Monoclinic AuGeSiP3 from first principles

AuGeSiP3 was modelled from AgGeSiP3 (Cm) by replacing Ag by Au.

How was it computed?
r2SCAN: meta-GGA DFT (our DFT code), gave the structure
PBEsol: plane-wave DFT (our DFT code), relaxed for itself

Computing times, on virtual CPUs of a shared AMD EPYC server
Method | k-points | One run
r2SCAN (our DFT code) | 10×7×10 | 2.3 min on 1 CPU
PBEsol (our DFT code) | 10×7×10 | 88 s on 1 CPU
r2SCAN+rVV10 (VASP) | 10×7×10 | not given
OFR2 (VASP) | 10×7×10 | not given
HSE06 (our DFT code) | 8×6×8 | 3.2 min on 4 CPUs
One run is the wall time to compute the 6-atom cell from scratch, at fixed geometry with those k-points, plus any analysis of its bands, orbitals and charges, which differs between methods.

The formation energy's elemental references include orthorhombic P. For the thermal conductivity, force constants were fitted to randomly displaced supercells, with k-meshes of their own, for the phonons' Boltzmann equation with three-phonon, four-phonon and isotope scattering. The crystal is perfect, ordered and at its 0 K volume, and conduction and scattering by electrons are left out. With r2SCAN or PBEsol, half of about 90 measured crystals came within a fifth and nine in ten within a factor of 2, not counting the softest and most anharmonic, for which no value is given. Where a gap was too narrow for Born charges, long-range dipole forces are left out, which in tests changed a value by up to about 10%. A random alloy can conduct several times less than an ordered one, and tens of times less if its masses differ widely. A learned potential lacks long-range dipole forces, and is typically 10 to 25% from DFT.

Where are the atoms?
Monoclinic, Cm (No. 8), with a = 12.633 Å, b = 3.795 Å, c = 5.508 Å, β = 115.7°
Si 2a (0.6636, 0, 0.662)
P 2a (0.1696, 0, 0.908), 2a (0.5033, 0, 0.277), 2a (0.8251, 0, 0.582)
Ge 2a (0.3334, 0, 0.333)
Au 2a (0.9996, 0, 0.998)

What does the calculation predict?
Property | Method and value
Formation energy (eV/atom) | r2SCAN gives −0.110, PBEsol gives −0.102
Volume per atom (Å³) | r2SCAN gives 19.83, PBEsol gives 19.68
Mean lattice thermal conductivity at 300 K (W/(m K)) | r2SCAN gives 6.6, PBEsol gives 6.6
Bulk modulus (GPa) | PBEsol gives 92

It has no band gap in r2SCAN. With a new fit of force constants to other supercells, with denser k-meshes, and a denser mesh of phonons, r2SCAN gives a mean lattice thermal conductivity at 300 K of 7.2 W/(m K).

What is known of its stability?
At 0 K, r2SCAN finds no imaginary vibration at the zone centre.